Hexagonal ZrMgSi from first principles

This crystal was built from ZrZnSi (P-6m2) by replacing Zn by Mg.

Method
The geometry is from r2SCAN (our DFT code, 500 eV cutoff) under symmetry constraints. Values from the hybrid HSE06 (our DFT code) follow a separate relaxation.

Computing times, on virtual CPUs of a shared AMD EPYC server
Method | k-points | One run
r2SCAN (our DFT code) | 11×11×10 | 37 s on 1 CPU
r2SCAN (VASP) | 11×11×10 | not given
OFR2 (VASP) | 11×11×10 | not given
r2SCAN (our DFT code, second run) | 11×11×10 | 26 s on 1 CPU
HISS (our DFT code) | 9×9×8 | 68 s on 2 CPUs
HSE06 (our DFT code) | 9×9×8 | 55 s on 2 CPUs
One run is the wall time to compute the 3-atom cell from scratch, at fixed geometry with those k-points, plus any analysis of its bands, orbitals and charges, which differs between methods.

The plasma energy is the unscreened one, from the bands' slopes on the Fermi surface, which was sampled on a fine grid of its own, and not on the k-mesh. It is not the plasmon's energy, which is shifted by transitions between bands. Among metals that have been measured, Drude fits to optical data mostly come within 10% of such values for simple and noble metals. They are up to about 40% lower for transition metals and their compounds, and lower still for strongly correlated ones. The mean over directions is a root mean square. The product ρλ of resistivity and mean free path follows from the Fermi surface alone, which was sampled on a fine grid of its own, and not on the k-mesh. It assumes one mean free path λ for all electrons, and gives neither ρ nor λ by itself. The smaller it is, the less resistivity a thin film's or wire's surfaces add. As a guide to real films it is rough: among metals that have been measured, fits to resistivity against thickness match it for some, and are larger for most, at times tenfold. The mean over directions is a harmonic one, and can be far from the value in any one direction: here the values in the basal plane and along c differ by a factor of up to 1.8. HSE06 tends to make a metal's bands too wide and its moments too large, so a GGA is often nearer to measurement.

Structure
The crystal is hexagonal (P-6m2). Its primitive cell in extended XYZ format, in Å:
3
Lattice="4.2677 0 0 -2.1338 3.6959 0 0 0 3.5187" pbc="T T T"
Si 2.134 1.232 1.759
Mg 0 2.464 1.759
Zr 0 0 0

Stability
At 0 K, PBEsol in our DFT code finds an imaginary vibration in a supercell of 192 atoms, which may only come from too few k-points, though the hybrid HISS in our DFT code finds no imaginary vibration at the zone centre.

Properties
Formation energy (eV/atom): r2SCAN gives −0.257, HSE06 gives −0.260
Volume per atom (Å³): r2SCAN gives 18.50, HSE06 gives 18.31
Drude plasma energy (mean over directions), in eV: r2SCAN gives 2.90
Resistivity times mean free path, ρλ (mean over directions), in 10⁻¹⁶ Ω m²: r2SCAN gives 30.5

It has no band gap in r2SCAN, and the states at the Fermi level are mainly Zr d. It has none in HISS or HSE06 either. PBEsol in our DFT code disagrees on the Drude plasma energy (mean over directions), giving 4.33 eV.